Relaxed structures: HgZnSe2

In HgZnSe2, every Hg atom was replaced by Cd or Pb. Each began in the structure of HgZnSe2, and the atoms and the lattice relaxed within its symmetry.

CdZnSe2 (P63mc), relaxed in PBEsol (VASP):
{"group": "P6_3mc", "cell": {"a": 4.13, "c": 13.67}, "sites": [["Cd", "2a", 0, 0, 0.0031], ["Se", "2a", 0, 0, 0.1951], ["Se", "2b", "1/3", "2/3", 0.4276], ["Zn", "2b", "1/3", "2/3", 0.2492]]}

PbZnSe2 (P63mc), unstable to distortion according to a learned potential, relaxed in PBEsol (VASP):
{"group": "P6_3mc", "cell": {"a": 4.054, "c": 16.324}, "sites": [["Pb", "2a", 0, 0, 0.0044], ["Se", "2a", 0, 0, 0.2103], ["Se", "2b", "1/3", "2/3", 0.4082], ["Zn", "2b", "1/3", "2/3", 0.2522]]}

CdZnSe2 (P63mc), held on the lattice of HgZnSe2, relaxed in PBEsol (VASP):
{"group": "P6_3mc", "cell": {"a": 4.147, "c": 13.746}, "sites": [["Cd", "2a", 0, 0, 0.003], ["Se", "2a", 0, 0, 0.1949], ["Se", "2b", "1/3", "2/3", 0.4277], ["Zn", "2b", "1/3", "2/3", 0.2494]]}
